Relaxed structures: Ba2CuZnO4

One point defect at a time was put into Ba2CuZnO4: O vacancy (5-fold site); H interstitial. The perfect cell has 32 atoms. Its lattice was held, and the atoms relaxed.

Ba2CuZnO4 (P4/mmm), relaxed in r2SCAN+D3(BJ) (our DFT code):
{"group": "P4/mmm", "cell": {"a": 3.864, "c": 9.244}, "sites": [["Ba", "2g", 0, 0, 0.2045], ["Cu", "1c", 0.5, 0.5, 0], ["O", "2f", 0, 0.5, 0], ["O", "2h", 0.5, 0.5, 0.3114], ["Zn", "1d", 0.5, 0.5, 0.5]]}

Ba2CuZnO4 (P4/mmm), relaxed in vdW-DF2 (SIESTA):
{"group": "P4/mmm", "cell": {"a": 3.998, "c": 9.442}, "sites": [["Ba", "2g", 0, 0, 0.2056], ["Cu", "1c", 0.5, 0.5, 0], ["O", "2f", 0, 0.5, 0], ["O", "2h", 0.5, 0.5, 0.3093], ["Zn", "1d", 0.5, 0.5, 0.5]]}

A neutral O vacancy (5-fold site) in Ba2CuZnO4 (P4/mmm), 32-atom cell, relaxed in r2SCAN (our DFT code):
{"group": "I4mm", "cell": {"a": 7.755, "c": 18.605}, "sites": [["Ba", "8c", 0.245, 0.245, 0.8511], ["Ba", "8c", 0.2488, 0.2488, 0.6469], ["Cu", "2a", 0, 0, 0.251], ["Cu", "2a", 0, 0, 0.7466], ["Cu", "4b", 0, 0.5, 0.2505], ["O", "2a", 0, 0, 0.0941], ["O", "2a", 0, 0, 0.6001], ["O", "2a", 0, 0, 0.9063], ["O", "4b", 0, 0.5, 0.0932], ["O", "4b", 0, 0.5, 0.4046], ["O", "8d", 0, 0.2493, 0.2523], ["O", "8d", 0, 0.2505, 0.7501], ["Zn", "2a", 0, 0, 0.0003], ["Zn", "2a", 0, 0, 0.5009], ["Zn", "4b", 0, 0.5, 0.4989]]}

A neutral O vacancy (5-fold site) in Ba2CuZnO4 (P4/mmm), 32-atom cell, relaxed in PBEsol (our DFT code):
{"group": "I4mm", "cell": {"a": 7.697, "c": 18.401}, "sites": [["Ba", "8c", 0.2449, 0.2449, 0.8513], ["Ba", "8c", 0.2488, 0.2488, 0.6467], ["Cu", "2a", 0, 0, 0.251], ["Cu", "2a", 0, 0, 0.746], ["Cu", "4b", 0, 0.5, 0.2503], ["O", "2a", 0, 0, 0.0952], ["O", "2a", 0, 0, 0.6007], ["O", "2a", 0, 0, 0.9052], ["O", "4b", 0, 0.5, 0.0944], ["O", "4b", 0, 0.5, 0.4037], ["O", "8d", 0, 0.2494, 0.2524], ["O", "8d", 0, 0.2506, 0.75], ["Zn", "2a", 0, 0, 0.0004], ["Zn", "2a", 0, 0, 0.5], ["Zn", "4b", 0, 0.5, 0.499]]}

A neutral O vacancy (5-fold site) in Ba2CuZnO4 (P4/mmm), 32-atom cell, relaxed in r2SCAN+D3(BJ) (our DFT code):
{"group": "I4mm", "cell": {"a": 7.727, "c": 18.488}, "sites": [["Ba", "8c", 0.2454, 0.2454, 0.8516], ["Ba", "8c", 0.2487, 0.2487, 0.6465], ["Cu", "2a", 0, 0, 0.2509], ["Cu", "2a", 0, 0, 0.7469], ["Cu", "4b", 0, 0.5, 0.2505], ["O", "2a", 0, 0, 0.0947], ["O", "2a", 0, 0, 0.5993], ["O", "2a", 0, 0, 0.906], ["O", "4b", 0, 0.5, 0.0937], ["O", "4b", 0, 0.5, 0.4043], ["O", "8d", 0, 0.2493, 0.2523], ["O", "8d", 0, 0.2505, 0.7501], ["Zn", "2a", 0, 0, 0.0005], ["Zn", "2a", 0, 0, 0.4996], ["Zn", "4b", 0, 0.5, 0.4991]]}

A neutral O vacancy (5-fold site) in Ba2CuZnO4 (P4/mmm), 32-atom cell, relaxed in vdW-DF2 (SIESTA):
{"group": "I4mm", "cell": {"a": 7.995, "c": 18.884}, "sites": [["Ba", "8c", 0.2446, 0.2446, 0.8521], ["Ba", "8c", 0.2482, 0.2482, 0.6458], ["Cu", "2a", 0, 0, 0.2517], ["Cu", "2a", 0, 0, 0.746], ["Cu", "4b", 0, 0.5, 0.2504], ["O", "2a", 0, 0, 0.0958], ["O", "2a", 0, 0, 0.597], ["O", "2a", 0, 0, 0.9049], ["O", "4b", 0, 0.5, 0.0954], ["O", "4b", 0, 0.5, 0.4039], ["O", "8d", 0, 0.2491, 0.2535], ["O", "8d", 0, 0.2504, 0.75], ["Zn", "2a", 0, 0, 0.0005], ["Zn", "2a", 0, 0, 0.4949], ["Zn", "4b", 0, 0.5, 0.4996]]}

A neutral H interstitial in Ba2CuZnO4 (P4/mmm), 32-atom cell, relaxed in r2SCAN (our DFT code):
{"group": "Imm2", "cell": {"a": 7.755, "b": 18.605, "c": 7.755}, "sites": [["Ba", "4d", 0, 0.1427, 0.0059], ["Ba", "4d", 0, 0.1447, 0.497], ["Ba", "4d", 0, 0.3542, 0.5031], ["Ba", "4d", 0, 0.3548, 0.9977], ["Cu", "8e", 0.2497, 0.2497, 0.7509], ["H", "2b", 0, 0.5, 0.9071], ["O", "4d", 0, 0.248, 0.7504], ["O", "4d", 0, 0.2498, 0.2515], ["O", "8e", 0.2487, 0.0953, 0.2491], ["O", "8e", 0.2496, 0.2509, 0.5009], ["O", "8e", 0.2499, 0.4059, 0.2495], ["Zn", "4c", 0.2083, 0.5, 0.7795], ["Zn", "4c", 0.2448, 0.5, 0.2443]]}

A neutral H interstitial in Ba2CuZnO4 (P4/mmm), 32-atom cell, relaxed in PBEsol (our DFT code):
{"group": "Imm2", "cell": {"a": 7.697, "b": 18.401, "c": 7.697}, "sites": [["Ba", "4d", 0, 0.1424, 0.0056], ["Ba", "4d", 0, 0.1448, 0.4971], ["Ba", "4d", 0, 0.3543, 0.5028], ["Ba", "4d", 0, 0.3546, 0.9977], ["Cu", "8e", 0.2497, 0.2499, 0.7507], ["H", "2b", 0, 0.5, 0.9146], ["O", "4d", 0, 0.2476, 0.75], ["O", "4d", 0, 0.2493, 0.2516], ["O", "8e", 0.2492, 0.0961, 0.2492], ["O", "8e", 0.2493, 0.4048, 0.2486], ["O", "8e", 0.2496, 0.2513, 0.5008], ["Zn", "4c", 0.2071, 0.5, 0.7813], ["Zn", "4c", 0.2425, 0.5, 0.2414]]}

A neutral H interstitial in Ba2CuZnO4 (P4/mmm), 32-atom cell, relaxed in r2SCAN+D3(BJ) (our DFT code):
{"group": "Imm2", "cell": {"a": 7.727, "b": 18.488, "c": 7.727}, "sites": [["Ba", "4d", 0, 0.1422, 0.0057], ["Ba", "4d", 0, 0.1444, 0.497], ["Ba", "4d", 0, 0.3546, 0.503], ["Ba", "4d", 0, 0.3548, 0.9978], ["Cu", "8e", 0.2497, 0.2497, 0.7508], ["H", "2b", 0, 0.5, 0.9087], ["O", "4d", 0, 0.2479, 0.7503], ["O", "4d", 0, 0.2497, 0.2515], ["O", "8e", 0.2486, 0.0956, 0.249], ["O", "8e", 0.2496, 0.251, 0.5009], ["O", "8e", 0.2497, 0.4054, 0.2494], ["Zn", "4c", 0.2082, 0.5, 0.7798], ["Zn", "4c", 0.2442, 0.5, 0.2439]]}

A neutral H interstitial in Ba2CuZnO4 (P4/mmm), 32-atom cell, relaxed in vdW-DF2 (SIESTA):
{"group": "Imm2", "cell": {"a": 7.995, "b": 18.884, "c": 7.995}, "sites": [["Ba", "4d", 0, 0.1421, 0.0061], ["Ba", "4d", 0, 0.1441, 0.4976], ["Ba", "4d", 0, 0.3553, 0.504], ["Ba", "4d", 0, 0.3556, 0.9987], ["Cu", "8e", 0.2498, 0.2498, 0.7516], ["H", "2b", 0, 0.5, 0.8911], ["O", "4d", 0, 0.2489, 0.7508], ["O", "4d", 0, 0.251, 0.2529], ["O", "8e", 0.243, 0.097, 0.2485], ["O", "8e", 0.2496, 0.2508, 0.5016], ["O", "8e", 0.2497, 0.0956, 0.7509], ["Zn", "4c", 0.2194, 0.5, 0.7752], ["Zn", "4c", 0.2471, 0.5, 0.2475]]}
